Relaxed structures: TiNbRu4Al2

One point defect at a time was put into TiNbRu4Al2: Al vacancy; Ti vacancy. The perfect cell has 32 atoms. Its lattice was held, and the atoms relaxed.

TiNbRu4Al2 (R-3m), relaxed in r2SCAN+D3(BJ):
{"group": "R-3m", "cell": {"a": 4.297, "c": 21.05}, "sites": [["Al", "6c", 0, 0, 0.2484], ["Nb", "3a", 0, 0, 0], ["Ru", "6c", 0, 0, 0.1252], ["Ru", "6c", 0, 0, 0.3753], ["Ti", "3b", 0, 0, 0.5]]}

A neutral Al vacancy in TiNbRu4Al2 (R-3m), 32-atom cell, relaxed in r2SCAN:
{"group": "R3m", "cell": {"a": 8.632, "c": 21.144}, "sites": [["Al", "3a", 0, 0, 0.7484], ["Al", "9b", 0.0001, 0.5001, 0.2517], ["Al", "9b", 0.1669, 0.3339, 0.0818], ["Nb", "3a", 0, 0, 0.4993], ["Nb", "9b", 0.1685, 0.3371, 0.8344], ["Ru", "3a", 0, 0, 0.1233], ["Ru", "3a", 0, 0, 0.3742], ["Ru", "3a", 0, 0, 0.6252], ["Ru", "3a", 0, 0, 0.8749], ["Ru", "9b", 0.0003, 0.5002, 0.3751], ["Ru", "9b", 0.0014, 0.5007, 0.6253], ["Ru", "9b", 0.167, 0.334, 0.4581], ["Ru", "9b", 0.1673, 0.3346, 0.2085], ["Ti", "3a", 0, 0, 0.9994], ["Ti", "9b", 0.0014, 0.5007, 0.9998]]}

A neutral Al vacancy in TiNbRu4Al2 (R-3m), 32-atom cell, relaxed in PBEsol:
{"group": "R3m", "cell": {"a": 8.593, "c": 21.045}, "sites": [["Al", "3a", 0, 0, 0.2516], ["Al", "9b", 0, 0.5, 0.7484], ["Al", "9b", 0.0006, 0.5003, 0.2515], ["Nb", "3a", 0, 0, 0.5006], ["Nb", "9b", 0.0042, 0.5021, 0.4988], ["Ru", "3a", 0, 0, 0.1251], ["Ru", "3a", 0, 0, 0.3749], ["Ru", "3a", 0, 0, 0.6262], ["Ru", "3a", 0, 0, 0.8763], ["Ru", "9b", 0.0002, 0.5001, 0.3748], ["Ru", "9b", 0.0002, 0.5001, 0.1247], ["Ru", "9b", 0.0006, 0.5003, 0.8752], ["Ru", "9b", 0.1667, 0.3334, 0.9583], ["Ti", "3a", 0, 0, 0.0005], ["Ti", "9b", 0.1678, 0.3356, 0.3338]]}

A neutral Al vacancy in TiNbRu4Al2 (R-3m), 32-atom cell, relaxed in r2SCAN+D3(BJ):
{"group": "R3m", "cell": {"a": 8.593, "c": 21.05}, "sites": [["Al", "3a", 0, 0, 0.7484], ["Al", "9b", 0.0001, 0.5, 0.2517], ["Al", "9b", 0.167, 0.3339, 0.0818], ["Nb", "3a", 0, 0, 0.4993], ["Nb", "9b", 0.1686, 0.3373, 0.8345], ["Ru", "3a", 0, 0, 0.1234], ["Ru", "3a", 0, 0, 0.3739], ["Ru", "3a", 0, 0, 0.6252], ["Ru", "3a", 0, 0, 0.8749], ["Ru", "9b", 0.0003, 0.5001, 0.375], ["Ru", "9b", 0.0008, 0.5004, 0.6253], ["Ru", "9b", 0.167, 0.334, 0.4581], ["Ru", "9b", 0.1671, 0.3342, 0.2086], ["Ti", "3a", 0, 0, 0.9994], ["Ti", "9b", 0.0016, 0.5008, 0.9997]]}

A neutral Ti vacancy in TiNbRu4Al2 (R-3m), 32-atom cell, relaxed in r2SCAN:
{"group": "R-3m", "cell": {"a": 8.632, "c": 21.144}, "sites": [["Al", "6c", 0, 0, 0.2483], ["Al", "18h", 0.0007, 0.5003, 0.2483], ["Nb", "3a", 0, 0, 0], ["Nb", "9e", 0, 0.5, 0], ["Ru", "6c", 0, 0, 0.1247], ["Ru", "6c", 0, 0, 0.3765], ["Ru", "18h", 0.0013, 0.5007, 0.6249], ["Ru", "18h", 0.004, 0.502, 0.1257], ["Ti", "9d", 0, 0.5, 0.5]]}

A neutral Ti vacancy in TiNbRu4Al2 (R-3m), 32-atom cell, relaxed in PBEsol:
{"group": "R-3m", "cell": {"a": 8.593, "c": 21.045}, "sites": [["Al", "6c", 0, 0, 0.2516], ["Al", "18h", 0.001, 0.5005, 0.7483], ["Nb", "3b", 0, 0, 0.5], ["Nb", "9d", 0, 0.5, 0.5], ["Ru", "6c", 0, 0, 0.1233], ["Ru", "6c", 0, 0, 0.3752], ["Ru", "18h", 0.0013, 0.5006, 0.1249], ["Ru", "18h", 0.0038, 0.5019, 0.6257], ["Ti", "9e", 0, 0.5, 0]]}

A neutral Ti vacancy in TiNbRu4Al2 (R-3m), 32-atom cell, relaxed in r2SCAN+D3(BJ):
{"group": "R-3m", "cell": {"a": 8.593, "c": 21.05}, "sites": [["Al", "6c", 0, 0, 0.2483], ["Al", "18h", 0.0007, 0.5004, 0.2483], ["Nb", "3a", 0, 0, 0], ["Nb", "9e", 0, 0.5, 0], ["Ru", "6c", 0, 0, 0.1248], ["Ru", "6c", 0, 0, 0.3768], ["Ru", "18h", 0.0013, 0.5006, 0.6249], ["Ru", "18h", 0.0044, 0.5022, 0.1258], ["Ti", "9d", 0, 0.5, 0.5]]}
